Computed properties of NbNi2Si2 (I4/mmm)

This crystal was modelled from HfNi2Si2 (I4/mmm) by replacing Hf by Nb.

Method
We optimised the atoms and lattice with plane-wave r2SCAN in our DFT code, keeping the symmetry. For comparison we relaxed it with the hybrid HSE06 (our DFT code).

Computing times, on virtual CPUs of a shared AMD EPYC server
Method | k-points | One run
r2SCAN (our DFT code) | 11×11×11 | 84 s on 1 CPU
r2SCAN+rVV10 (our DFT code) | 11×11×11 | 50 s on 1 CPU
HSE06 (our DFT code) | 9×9×9 | 2.5 min on 4 CPUs
One run is the wall time to compute the 5-atom cell from scratch, at fixed geometry with those k-points, plus any analysis of its bands, orbitals and charges, which differs between methods.

The properties listed below are for a state with no moment on Ni. The plasma energy is the unscreened one, from the bands' slopes on the Fermi surface, which was sampled on a fine grid of its own, and not on the k-mesh. It is not the plasmon's energy, which is shifted by transitions between bands. Among metals that have been measured, Drude fits to optical data mostly come within 10% of such values for simple and noble metals. They are up to about 40% lower for transition metals and their compounds, and lower still for strongly correlated ones. The mean over directions is a root mean square. The resistivity is only the part that phonons cause in a perfect, ordered crystal, by the Boltzmann equation with harmonic phonons and no thermal expansion. In tests, half of 74 compounds measured 1.1 to 2 times r2SCAN's value, or 1.2 to 2.1 times PBEsol's, in part from their defects. A quarter measured more, carbides often several times as much, and a few about a third less than was computed. The mean over directions is the inverse of the mean conductivity, and is near a polycrystal's value. HSE06 tends to make a metal's bands too wide and its moments too large, so a GGA is often nearer to measurement.

Properties
Formation energy (eV/atom): r2SCAN gives −0.601, HSE06 gives −0.649
Volume per atom (Å³): r2SCAN gives 12.76, HSE06 gives 12.66
Resistivity from phonons at 300 K (mean over directions), in μΩ cm: r2SCAN gives 27.6
Drude plasma energy (mean over directions), in eV: r2SCAN gives 3.64

It has no band gap in r2SCAN, and the states at the Fermi level are mainly Ni d and Nb d. It has none in HSE06 either. Local-orbital BLYP in the program SIESTA disagrees on the formation energy, giving −0.385 eV/atom.

Stability
At 0 K, r2SCAN finds no imaginary vibration in a supercell of 135 atoms.

Structure
{"space_group": "I4/mmm (No. 139)", "abc_angstrom": [3.586, 3.586, 9.926], "angles": [90, 90, 90], "sites": [["Si", "4e", 0, 0, 0.3839], ["Ni", "4d", 0, 0.5, 0.25], ["Nb", "2a", 0, 0, 0]]}